Relaxed structures: Sc2RuPd

Films of Sc2RuPd with (110) faces were cut to different thicknesses. Each has the bulk's composition, and bare surfaces. The in-plane lattice was held at the bulk's, and all atoms relaxed.

Sc2RuPd (P4/mmm), relaxed in r2SCAN+SOC:
{"group": "P4/mmm", "cell": {"a": 3.254, "c": 6.416}, "sites": [["Pd", "1d", 0.5, 0.5, 0.5], ["Ru", "1c", 0.5, 0.5, 0], ["Sc", "2g", 0, 0, 0.2379]]}

The (110) surface of Sc2RuPd (P4/mmm), 4.6 Å film, relaxed in r2SCAN:
8
Lattice="6.4156 0 0 0 4.6012 0 0 0 15.2804" pbc="T T F"
Sc 1.502 2.301 6.48
Sc 4.914 2.301 6.48
Ru 0 0 6.687
Pd 3.208 0 6.681
Ru 0 2.301 8.593
Pd 3.208 2.301 8.599
Sc 1.502 0 8.8
Sc 4.914 0 8.8

The (110) surface of Sc2RuPd (P4/mmm), 4.6 Å film, relaxed in PBEsol:
8
Lattice="6.3657 0 0 0 4.5602 0 0 0 15.2804" pbc="T T F"
Sc 1.497 2.28 6.478
Sc 4.869 2.28 6.478
Ru 0 0 6.708
Pd 3.183 0 6.697
Ru 0 2.28 8.573
Pd 3.183 2.28 8.583
Sc 1.497 0 8.802
Sc 4.869 0 8.802

The (110) surface of Sc2RuPd (P4/mmm), 4.6 Å film, relaxed in r2SCAN+SOC:
8
Lattice="6.4161 0 0 0 4.6013 0 0 0 15.2804" pbc="T T F"
Sc 1.503 2.301 6.48
Sc 4.913 2.301 6.48
Ru 0 0 6.687
Pd 3.208 0 6.682
Ru 0 2.301 8.593
Pd 3.208 2.301 8.599
Sc 1.503 0 8.8
Sc 4.913 0 8.8

The (110) surface of Sc2RuPd (P4/mmm), 6.8 Å film, relaxed in r2SCAN:
12
Lattice="6.4156 0 0 0 4.6012 0 0 0 17.5609" pbc="T T F"
Sc 1.508 2.301 6.468
Sc 4.908 2.301 6.468
Ru 0 0 6.633
Pd 3.208 0 6.6
Sc 1.523 0 8.78
Sc 4.892 0 8.78
Ru 0 2.301 8.78
Pd 3.208 2.301 8.78
Ru 0 0 10.928
Pd 3.208 0 10.961
Sc 1.508 2.301 11.093
Sc 4.908 2.301 11.093

The (110) surface of Sc2RuPd (P4/mmm), 6.8 Å film, relaxed in PBEsol:
12
Lattice="6.3657 0 0 0 4.5602 0 0 0 17.5609" pbc="T T F"
Sc 1.498 2.28 6.483
Sc 4.867 2.28 6.483
Pd 3.183 0 6.617
Ru 0 0 6.656
Sc 1.517 0 8.78
Sc 4.849 0 8.78
Ru 0 2.28 8.78
Pd 3.183 2.28 8.78
Ru 0 0 10.905
Pd 3.183 0 10.944
Sc 1.498 2.28 11.078
Sc 4.867 2.28 11.078

The (110) surface of Sc2RuPd (P4/mmm), 6.8 Å film, relaxed in r2SCAN+SOC:
12
Lattice="6.4161 0 0 0 4.6013 0 0 0 17.5609" pbc="T T F"
Sc 1.51 2.301 6.47
Sc 4.906 2.301 6.47
Ru 0 0 6.632
Pd 3.208 0 6.6
Sc 1.525 0 8.78
Sc 4.892 0 8.78
Ru 0 2.301 8.78
Pd 3.208 2.301 8.78
Ru 0 0 10.929
Pd 3.208 0 10.961
Sc 1.51 2.301 11.091
Sc 4.906 2.301 11.091

The (110) surface of Sc2RuPd (P4/mmm), 9.1 Å film, relaxed in r2SCAN:
16
Lattice="6.4156 0 0 0 4.6012 0 0 0 19.8413" pbc="T T F"
Sc 1.513 2.301 6.46
Sc 4.902 2.301 6.46
Ru 0 0 6.643
Pd 3.208 0 6.612
Ru 0 2.301 8.747
Pd 3.208 2.301 8.724
Sc 1.528 0 8.769
Sc 4.888 0 8.769
Ru 0 0 11.095
Pd 3.208 0 11.117
Sc 1.528 2.301 11.072
Sc 4.888 2.301 11.072
Ru 0 2.301 13.198
Pd 3.208 2.301 13.23
Sc 1.513 0 13.382
Sc 4.902 0 13.382

The (110) surface of Sc2RuPd (P4/mmm), 9.1 Å film, relaxed in PBEsol:
16
Lattice="6.3657 0 0 0 4.5602 0 0 0 19.8413" pbc="T T F"
Sc 1.503 2.28 6.48
Sc 4.863 2.28 6.48
Pd 3.183 0 6.642
Ru 0 0 6.679
Pd 3.183 2.28 8.729
Sc 1.519 0 8.783
Sc 4.846 0 8.783
Ru 0 2.28 8.75
Ru 0 0 11.091
Pd 3.183 0 11.113
Sc 1.519 2.28 11.058
Sc 4.846 2.28 11.058
Ru 0 2.28 13.162
Pd 3.183 2.28 13.2
Sc 1.503 0 13.361
Sc 4.863 0 13.361

The (110) surface of Sc2RuPd (P4/mmm), 9.1 Å film, relaxed in r2SCAN+SOC:
16
Lattice="6.4161 0 0 0 4.6013 0 0 0 19.8413" pbc="T T F"
Sc 1.514 2.301 6.46
Sc 4.902 2.301 6.46
Ru 0 0 6.641
Pd 3.208 0 6.612
Ru 0 2.301 8.747
Pd 3.208 2.301 8.724
Sc 1.529 0 8.77
Sc 4.887 0 8.77
Ru 0 0 11.094
Pd 3.208 0 11.117
Sc 1.529 2.301 11.071
Sc 4.887 2.301 11.071
Ru 0 2.301 13.2
Pd 3.208 2.301 13.23
Sc 1.514 0 13.382
Sc 4.902 0 13.382
